Crystal record: WGeSi (Pm)

The starting structure is that of WSi2 (I4/mmm), with 1/2 of the Si replaced by Ge in one ordered arrangement.

We optimised the atoms and lattice with plane-wave PBE in VASP, keeping the symmetry. We then ran r2SCAN (VASP) on the result. For comparison we relaxed it with the machine-learned potential PET-OMAD-S.

Computing times, on virtual CPUs of a shared server
Method | k-points | One run
PBE (VASP) | 7×7×4 | 5.1 min on 2 CPUs
r2SCAN (VASP) | 7×7×4 | 2.3 min on 6 CPUs
PET-OMAD-S | n/a | under 1 s on 1 CPU
One run is the wall time to compute the 12-atom cell from scratch, at fixed geometry with those k-points, plus any analysis of its bands, orbitals and charges, which differs between methods.

The density of states is a broadened average over interpolated bands, and can be 20% or more from the value at the Fermi level itself.

The crystal is monoclinic (Pm). Its primitive cell in fractional coordinates:
a, b, c = 4.657, 4.652, 8.063 Å; α, β, γ = 90°, 90.1°, 90°
Si 0.4947 0 0.1727
Si 0.0091 0 0.3291
Si 0.9893 0 0.6653
Si 0.2412 0.5 0.9206
Ge 0.5011 0 0.8339
Ge 0.7507 0.5 0.4158
Ge 0.2547 0.5 0.5865
Ge 0.7482 0.5 0.0798
W 0.0052 0 0.0017
W 0.4999 0 0.4967
W 0.2501 0.5 0.2467
W 0.7558 0.5 0.7512

Property | Method and value
Formation energy (eV/atom) | PBE gives −0.101, PET-OMAD-S gives −0.216
Volume per atom (Å³) | PBE gives 14.56, PET-OMAD-S gives 14.14
Bulk modulus (GPa) | PET-OMAD-S gives 201
Density of states within 0.4 eV of E_F (states/eV per atom) | PBE gives 0.21, r2SCAN gives 0.16

It has no band gap in PBE, and the states at the Fermi level are mainly W d.

At 0 K, PET-OMAD-S finds no imaginary vibration in a supercell of 48 atoms.